Relaxed structures: MgCePd

In MgCePd, one Pd atom in 9 (9-fold site) was replaced by Cu or In. All runs used one cell of 27 atoms, in which the atoms and the lattice relaxed.

MgCePd (P-62m), spin-polarized, relaxed in PBEsol:
{"group": "P-62m", "cell": {"a": 7.483, "c": 4.04}, "sites": [["Ce", "3g", 0, 0.4174, 0.5], ["Mg", "3f", 0, 0.7598, 0], ["Pd", "1b", 0, 0, 0.5], ["Pd", "2c", "1/3", "2/3", 0]]}

Cu substituting for Pd (9-fold site) in MgCePd (P-62m), 1 in 9, spin-polarized, relaxed in PBEsol:
{"group": "R3", "cell": {"a": 12.949, "c": 12.115}, "sites": [["Ce", "9b", 0.0547, 0.8607, 0.4996], ["Ce", "9b", 0.0548, 0.8608, 0.8335], ["Ce", "9b", 0.0548, 0.8608, 0.1668], ["Cu", "3a", 0, 0, 0.3333], ["Mg", "9b", 0.16, 0.4132, 0.6668], ["Mg", "9b", 0.1601, 0.4135, 0.3332], ["Mg", "9b", 0.1602, 0.4137, 0.0001], ["Pd", "3a", 0, 0, 0.001], ["Pd", "3a", 0, 0, 0.6657], ["Pd", "9b", 0, 0.3332, 0.8333], ["Pd", "9b", 0.0007, 0.6668, 0]]}

In substituting for Pd (9-fold site) in MgCePd (P-62m), 1 in 9, spin-polarized, relaxed in PBEsol:
{"group": "R3", "cell": {"a": 13.018, "c": 12.294}, "sites": [["Ce", "9b", 0.0546, 0.8634, 0.5013], ["Ce", "9b", 0.0568, 0.8523, 0.8254], ["Ce", "9b", 0.0572, 0.8563, 0.1739], ["In", "3a", 0, 0, 0.9964], ["Mg", "9b", 0.1584, 0.4136, 0.336], ["Mg", "9b", 0.1587, 0.4129, 0.6627], ["Mg", "9b", 0.1598, 0.4126, 0.0013], ["Pd", "3a", 0, 0, 0.3341], ["Pd", "3a", 0, 0, 0.6692], ["Pd", "9b", 0.0003, 0.6679, 0.9997], ["Pd", "9b", 0.0017, 0.3306, 0.1667]]}
